Relaxed structures: In4NP3

Films of In4NP3 with (11-20) faces were cut to different thicknesses. Each has the bulk's composition, and bare surfaces. The in-plane lattice was held at the bulk's, and all atoms relaxed.

In4NP3 (P3m1), relaxed in r2SCAN+D3(BJ):
{"group": "P3m1", "cell": {"a": 4.001, "c": 13.144}, "sites": [["In", "1b", "1/3", "2/3", 0.007], ["In", "1b", "1/3", "2/3", 0.4763], ["In", "1c", "2/3", "1/3", 0.2721], ["In", "1c", "2/3", "1/3", 0.7418], ["N", "1b", "1/3", "2/3", 0.3117], ["P", "1b", "1/3", "2/3", 0.8138], ["P", "1c", "2/3", "1/3", 0.0782], ["P", "1c", "2/3", "1/3", 0.549]]}

The (11-20) surface of In4NP3 (P3m1), 4.0 Å film, relaxed in r2SCAN:
16
Lattice="13.1932 0 0 0 6.9624 0 0 0 15.0005" pbc="T T F"
P 5.741 5.921 6.091
P 2.376 1.34 6.187
P 12.199 5.912 6.166
In 0.09 0.98 7.132
In 9.909 5.966 7.146
In 3.452 6.217 7.053
In 6.827 0.754 7.432
N 8.88 0.759 7.424
In 6.827 4.235 7.569
N 8.88 4.24 7.576
In 9.909 2.485 7.854
In 3.452 2.736 7.948
In 0.09 4.461 7.869
P 12.199 2.43 8.834
P 2.376 4.822 8.814
P 5.741 2.439 8.909

The (11-20) surface of In4NP3 (P3m1), 4.0 Å film, relaxed in PBEsol:
16
Lattice="13.138 0 0 0 6.9301 0 0 0 15.0005" pbc="T T F"
P 5.712 5.9 6.085
P 2.363 1.317 6.173
P 12.153 5.894 6.152
In 0.092 0.979 7.149
In 9.874 5.938 7.146
In 3.439 6.18 7.076
In 6.792 0.755 7.437
N 8.843 0.758 7.413
In 6.792 4.22 7.563
N 8.843 4.223 7.588
In 9.874 2.473 7.855
In 3.439 2.715 7.924
In 0.092 4.444 7.852
P 12.153 2.429 8.848
P 2.363 4.782 8.827
P 5.712 2.435 8.915

The (11-20) surface of In4NP3 (P3m1), 6.0 Å film, relaxed in r2SCAN:
24
Lattice="13.1932 0 0 0 6.9624 0 0 0 17.001" pbc="T T F"
P 2.458 1.368 6.182
P 5.955 5.626 6.179
P 12.159 5.594 6.192
In 0.073 0.814 6.717
In 3.567 6.153 6.714
In 6.903 0.884 6.785
N 8.956 1.069 6.869
In 9.836 6.133 6.963
In 3.152 2.303 8.501
P 12.17 2.295 8.501
P 5.763 2.39 8.501
In 9.552 2.403 8.501
P 2.385 4.743 8.501
In 6.796 4.748 8.501
N 9.015 4.669 8.501
In 12.97 4.716 8.501
In 9.836 6.133 10.038
N 8.956 1.069 10.132
In 6.903 0.884 10.216
In 0.073 0.814 10.284
In 3.567 6.153 10.288
P 2.458 1.368 10.819
P 5.955 5.626 10.822
P 12.159 5.594 10.809

The (11-20) surface of In4NP3 (P3m1), 6.0 Å film, relaxed in PBEsol:
24
Lattice="13.138 0 0 0 6.9301 0 0 0 17.001" pbc="T T F"
P 2.451 1.367 6.182
P 5.929 5.587 6.18
P 12.112 5.559 6.19
In 0.078 0.802 6.739
In 3.556 6.129 6.737
In 6.868 0.869 6.808
N 8.921 1.075 6.859
In 9.803 6.112 6.974
In 3.131 2.277 8.501
P 12.116 2.292 8.501
P 5.729 2.388 8.501
In 9.507 2.396 8.501
N 8.979 4.647 8.501
P 2.367 4.713 8.501
In 6.765 4.739 8.501
In 12.911 4.709 8.501
In 9.803 6.112 10.027
N 8.921 1.075 10.142
In 6.868 0.869 10.193
In 0.078 0.802 10.262
In 3.556 6.129 10.264
P 2.451 1.367 10.819
P 5.929 5.587 10.821
P 12.112 5.559 10.811

The (11-20) surface of In4NP3 (P3m1), 8.0 Å film, relaxed in r2SCAN:
32
Lattice="13.1932 0 0 0 6.9624 0 0 0 19.0015" pbc="T T F"
P 2.452 1.348 6.139
P 5.953 5.657 6.062
P 12.169 5.674 6.126
In 3.6 6.175 6.747
In 0.088 0.838 6.825
In 6.905 0.806 6.941
N 8.942 0.938 7.171
In 9.938 6.066 7.175
In 3.257 2.347 8.347
In 6.818 4.695 8.296
In 13.061 4.693 8.313
P 12.158 2.336 8.534
N 9 4.626 8.52
P 2.429 4.739 8.463
P 5.83 2.366 8.571
In 9.542 2.395 8.579
P 5.83 5.848 10.43
In 9.542 5.876 10.423
N 9 1.145 10.481
P 2.429 1.258 10.538
P 12.158 5.817 10.468
In 6.818 1.213 10.706
In 13.061 1.212 10.689
In 3.257 5.828 10.655
In 9.938 2.584 11.826
N 8.942 4.419 11.831
In 6.905 4.287 12.06
In 0.088 4.319 12.176
In 3.6 2.694 12.255
P 5.953 2.176 12.939
P 12.169 2.193 12.875
P 2.452 4.829 12.862

The (11-20) surface of In4NP3 (P3m1), 8.0 Å film, relaxed in PBEsol:
32
Lattice="13.138 0 0 0 6.9301 0 0 0 19.0015" pbc="T T F"
P 2.441 1.347 6.146
P 5.926 5.625 6.062
P 12.125 5.643 6.127
In 3.589 6.155 6.776
In 0.093 0.826 6.86
In 6.87 0.788 6.979
N 8.91 0.942 7.167
In 9.911 6.043 7.193
In 6.786 4.676 8.292
In 13.006 4.678 8.318
In 3.24 2.328 8.354
P 12.102 2.33 8.545
N 8.961 4.604 8.523
P 2.417 4.711 8.47
P 5.8 2.359 8.59
In 9.496 2.386 8.591
P 5.8 5.824 10.412
In 9.496 5.851 10.41
N 8.961 1.139 10.479
P 2.417 1.246 10.532
P 12.102 5.795 10.457
In 3.24 5.793 10.647
In 6.786 1.211 10.709
In 13.006 1.213 10.684
In 9.911 2.578 11.809
N 8.91 4.407 11.834
In 6.87 4.253 12.023
In 0.093 4.291 12.142
In 3.589 2.69 12.226
P 5.926 2.16 12.94
P 12.125 2.178 12.874
P 2.441 4.812 12.856

The (11-20) surface of In4NP3 (P3m1), 10.0 Å film, relaxed in r2SCAN:
40
Lattice="13.1932 0 0 0 6.9624 0 0 0 21.0021" pbc="T T F"
P 2.462 1.337 6.093
P 6.006 5.626 6.08
P 12.147 5.623 6.159
In 0.095 0.801 6.742
In 3.637 6.177 6.688
In 6.97 0.799 6.873
N 8.981 0.932 7.243
In 9.966 6.062 7.286
In 3.24 2.33 8.326
P 12.171 2.34 8.417
P 5.811 2.376 8.422
P 2.441 4.73 8.39
In 6.827 4.697 8.356
In 13.064 4.7 8.37
In 9.583 2.375 8.698
N 9.005 4.621 8.672
P 2.44 1.237 10.501
In 6.79 1.246 10.501
N 8.974 1.22 10.501
In 13.071 1.195 10.501
In 3.355 5.831 10.501
P 5.927 5.81 10.501
P 12.112 5.803 10.501
In 9.471 5.858 10.501
In 9.583 2.375 12.305
N 9.005 4.621 12.33
P 12.171 2.34 12.585
P 5.811 2.376 12.58
P 2.441 4.73 12.612
In 6.827 4.697 12.646
In 13.064 4.7 12.632
In 3.24 2.33 12.676
In 9.966 6.062 13.717
N 8.981 0.932 13.759
In 6.97 0.799 14.129
In 0.095 0.801 14.26
In 3.637 6.177 14.315
P 12.147 5.623 14.843
P 2.462 1.337 14.909
P 6.006 5.626 14.922

The (11-20) surface of In4NP3 (P3m1), 10.0 Å film, relaxed in PBEsol:
40
Lattice="13.138 0 0 0 6.9301 0 0 0 21.0021" pbc="T T F"
P 2.452 1.339 6.105
P 5.977 5.588 6.09
P 12.105 5.587 6.171
In 3.626 6.16 6.722
In 0.103 0.787 6.777
In 6.94 0.777 6.909
N 8.955 0.936 7.24
In 9.943 6.039 7.313
In 3.221 2.312 8.338
P 12.116 2.334 8.426
P 5.781 2.366 8.432
P 2.428 4.705 8.402
In 6.795 4.679 8.362
In 13.01 4.686 8.387
In 9.54 2.37 8.708
N 8.968 4.599 8.679
P 2.426 1.228 10.501
In 6.752 1.241 10.501
N 8.932 1.212 10.501
In 13.012 1.192 10.501
In 3.343 5.801 10.501
P 5.901 5.778 10.501
In 9.417 5.841 10.501
P 12.049 5.78 10.501
In 9.54 2.37 12.294
N 8.968 4.599 12.323
P 12.116 2.334 12.576
P 5.781 2.366 12.57
P 2.428 4.705 12.6
In 6.795 4.679 12.64
In 13.01 4.686 12.615
In 3.221 2.312 12.664
In 9.943 6.039 13.689
N 8.955 0.936 13.762
In 6.94 0.777 14.093
In 0.103 0.787 14.225
In 3.626 6.16 14.28
P 12.105 5.587 14.831
P 2.452 1.339 14.897
P 5.977 5.588 14.912

The (11-20) surface of In4NP3 (P3m1), 10.0 Å film, relaxed in r2SCAN+D3(BJ):
40
Lattice="13.1433 0 0 0 6.93 0 0 0 21.0021" pbc="T T F"
P 2.455 1.342 6.094
P 5.986 5.59 6.081
P 12.106 5.585 6.161
In 0.095 0.797 6.744
In 3.623 6.15 6.69
In 6.943 0.796 6.873
N 8.951 0.932 7.244
In 9.933 6.031 7.289
In 3.222 2.32 8.331
P 12.125 2.325 8.423
P 5.785 2.362 8.428
P 2.431 4.714 8.396
In 6.799 4.675 8.36
In 13.015 4.679 8.378
In 9.547 2.368 8.703
N 8.971 4.599 8.678
P 2.43 1.235 10.501
In 6.761 1.241 10.501
N 8.94 1.212 10.501
In 13.022 1.188 10.501
In 3.345 5.805 10.501
P 5.905 5.78 10.501
In 9.43 5.838 10.501
P 12.061 5.773 10.501
In 9.547 2.368 12.299
N 8.971 4.599 12.324
P 12.125 2.325 12.579
P 5.785 2.362 12.574
P 2.431 4.714 12.606
In 6.799 4.675 12.643
In 13.015 4.679 12.625
In 3.222 2.32 12.671
In 9.933 6.031 13.713
N 8.951 0.932 13.758
In 6.943 0.796 14.129
In 0.095 0.797 14.258
In 3.623 6.15 14.312
P 12.106 5.585 14.841
P 2.455 1.342 14.908
P 5.986 5.59 14.921
